Relaxed structures: GeSiN2O

Biaxial strain was applied to GeSiN2O in the (001) plane. Positive strain is tensile. Indices refer to the conventional cell of the ordered crystal (P21). The atoms and the rest of the lattice relaxed, so that the only stress is the imposed one.

GeSiN2O (P21), -2.4% biaxial strain in the (001) plane, relaxed in PBEsol (Quantum ESPRESSO):
{"group": "P2_1", "cell": {"a": 5.243, "b": 4.869, "c": 5.426, "beta": 116.22}, "sites": [["Ge", "2a", 0.0164, 0.2265, 0.673], ["N", "2a", 0.0834, 0.8617, 0.6714], ["N", "2a", 0.3431, 0.3814, 0.9291], ["O", "2a", 0.2518, 0.8103, 0.2287], ["Si", "2a", 0.3311, 0.7274, 0.9794]]}

GeSiN2O (P21), -1.2% biaxial strain in the (001) plane, relaxed in PBEsol (Quantum ESPRESSO):
{"group": "P2_1", "cell": {"a": 5.307, "b": 4.929, "c": 5.41, "beta": 116.38}, "sites": [["Ge", "2a", 0.0207, 0.226, 0.6752], ["N", "2a", 0.0881, 0.8652, 0.6704], ["N", "2a", 0.3466, 0.385, 0.9245], ["O", "2a", 0.2434, 0.8038, 0.2229], ["Si", "2a", 0.3316, 0.7273, 0.9783]]}

GeSiN2O (P21), +1.2% biaxial strain in the (001) plane, relaxed in PBEsol (Quantum ESPRESSO):
{"group": "P2_1", "cell": {"a": 5.365, "b": 5.049, "c": 5.436, "beta": 117.01}, "sites": [["Ge", "2a", 0.3215, 0.2739, 0.9737], ["N", "2a", 0.0825, 0.1087, 0.6486], ["N", "2a", 0.3303, 0.6273, 0.9041], ["O", "2a", 0.218, 0.2106, 0.2343], ["Si", "2a", 0.0215, 0.7722, 0.666]]}

GeSiN2O (P21), +2.4% biaxial strain in the (001) plane, relaxed in PBEsol (Quantum ESPRESSO):
{"group": "P2_1", "cell": {"a": 5.346, "b": 5.109, "c": 5.5, "beta": 117.23}, "sites": [["Ge", "2a", 0.3194, 0.2736, 0.9701], ["N", "2a", 0.0859, 0.1059, 0.6459], ["N", "2a", 0.3316, 0.6234, 0.8996], ["O", "2a", 0.2123, 0.2179, 0.2271], ["Si", "2a", 0.0225, 0.7719, 0.6654]]}

GeSiN2O (P21), +2.4% biaxial strain in the (001) plane, other dimensions held, relaxed in PBEsol (Quantum ESPRESSO):
{"group": "P2_1", "cell": {"a": 5.415, "b": 5.109, "c": 5.5, "beta": 117.22}, "sites": [["Ge", "2a", 0.3201, 0.2731, 0.9697], ["N", "2a", 0.0886, 0.1051, 0.6452], ["N", "2a", 0.3339, 0.6228, 0.8969], ["O", "2a", 0.2033, 0.22, 0.2197], ["Si", "2a", 0.025, 0.7717, 0.6673]]}
